Cubic ZrZn3C from first principles

ZrZn3C was modelled from ZrRu3C (Pm-3m) by replacing Ru by Zn.

Structure relaxed by PBEsol in the program Quantum ESPRESSO. Relaxed separately: the machine-learned potential PET-OMAD-S and LDA (VASP).

Computing times, on virtual CPUs of a shared server
Method | k-points | One run
PBEsol (Quantum ESPRESSO) | 9×9×9 | 70 s on 1 CPU
LDA (VASP) | 9×9×9 | not given
r2SCAN (GPAW) | 9×9×9 | not given
PET-OMAD-S | n/a | under 1 s on 1 CPU
One run is the wall time to compute the 5-atom cell from scratch, at fixed geometry with those k-points, plus any analysis of its bands, orbitals and charges, which differs between methods.

A machine-learned potential finds that this structure, once disturbed, distorts and gains at least 584 meV per atom. The density of states is a broadened average over interpolated bands, and can be 20% or more from the value at the Fermi level itself. The formation energy's elemental references include diamond-cubic C.

The crystal is cubic (Pm-3m). Its primitive cell in extended XYZ format, in Å:
5
Lattice="4.1514 0 0 0 4.1514 0 0 0 4.1514" pbc="T T T"
C 2.076 2.076 2.076
Zr 0 0 0
Zn 0 2.076 2.076
Zn 2.076 0 2.076
Zn 2.076 2.076 0

At 0 K, PBEsol finds it unstable, with imaginary vibration at the zone centre (down to 185i cm⁻¹). In PBEsol it is unstable against its elements.

Property | Method and value
Formation energy (eV/atom) | PBEsol gives 0.608, PET-OMAD-S gives 0.583, LDA gives 0.615
Volume per atom (Å³) | PBEsol gives 14.31, PET-OMAD-S gives 14.31, LDA gives 13.98
Bulk modulus (GPa) | PET-OMAD-S gives 115
Density of states at E_F (states/eV per atom) | PBEsol gives 0.41, LDA gives 0.39
Shear modulus (GPa) | PET-OMAD-S gives 28
Debye temperature from elasticity (K) | PET-OMAD-S gives 278
Highest phonon at Γ (cm⁻¹) | PBEsol gives 442, PET-OMAD-S gives 436, LDA gives 452

It has no band gap in PBEsol, and the states at the Fermi level are mainly Zr d and Zn p.